Trigonal Th2As2Se from first principles

This crystal was derived from Th2N2Se (P-3m1) by replacing N by As.

How was it computed?
VASP relaxed the cell in PBEsol, with PBE PAW potentials (As, Se, Th), a 520 eV cutoff, Gaussian smearing of 0.02 eV. That geometry also served for the hybrid HSE06 (our DFT code). A copy was also relaxed with LDA+SOC (our DFT code) and the machine-learned potential SevenNet-0.

Computing times, on virtual CPUs of a shared AMD EPYC server
Method | k-points | One run
PBEsol (VASP) | 7×7×3 | not given
LDA+SOC (our DFT code) | 7×7×3 | 24 s on 1 CPU
r2SCAN (our DFT code) | 7×7×3 | 16 s on 1 CPU
mBEEF (VASP) | 7×7×3 | not given
M06-2X (VASP) | 4×4×2 | not given
HSE06 (our DFT code) | 4×4×2 | 38 s on 1 CPU
SevenNet-0 | n/a | under 1 s on 1 CPU
One run is the wall time to compute the 5-atom cell from scratch, at fixed geometry with those k-points, plus any analysis of its bands, orbitals and charges, which differs between methods.

The cell's proportions changed by 44% as it relaxed.

Where are the atoms?
The crystal is trigonal (P-3m1). Its primitive cell in extended XYZ format, in Å:
5
Lattice="4.3304 2.5002 0 -4.3304 2.5002 0 0 0 6.1465" pbc="T T T"
As -1.443 2.5 4.291
As 1.443 2.5 1.856
Se 0 0 0
Th -1.443 2.5 1.407
Th 1.443 2.5 4.74

Th has 5 As at 2.88 to 3.26 and 3 Se at 3.21 Å.

What does the calculation predict?
Property | PBEsol | HSE06 | LDA+SOC | SevenNet-0
Band gap (eV) | 0.06 | 0.56 | 0.00 | n/a
Formation energy (eV/atom) | −1.211 | n/a | −1.219 | −1.274
Volume per atom (Å³) | 26.62 | n/a | 25.99 | 27.62
Bulk modulus (GPa) | 87 | n/a | 90 | 86
Shear modulus (GPa) | 19 | n/a | 18 | 15
Debye temperature from elasticity (K) | 166 | n/a | 164 | 148
Highest TO phonon at Γ (cm⁻¹) | 177 | n/a | 182 | 141

M06-2X typically makes a semiconductor's gap 2.3 eV too wide. The hybrid M06-2X in the program VASP disagrees on the band gap, giving 2.50 eV.

What is known of its stability?
At 0 K, PBEsol finds no imaginary vibration at the zone centre.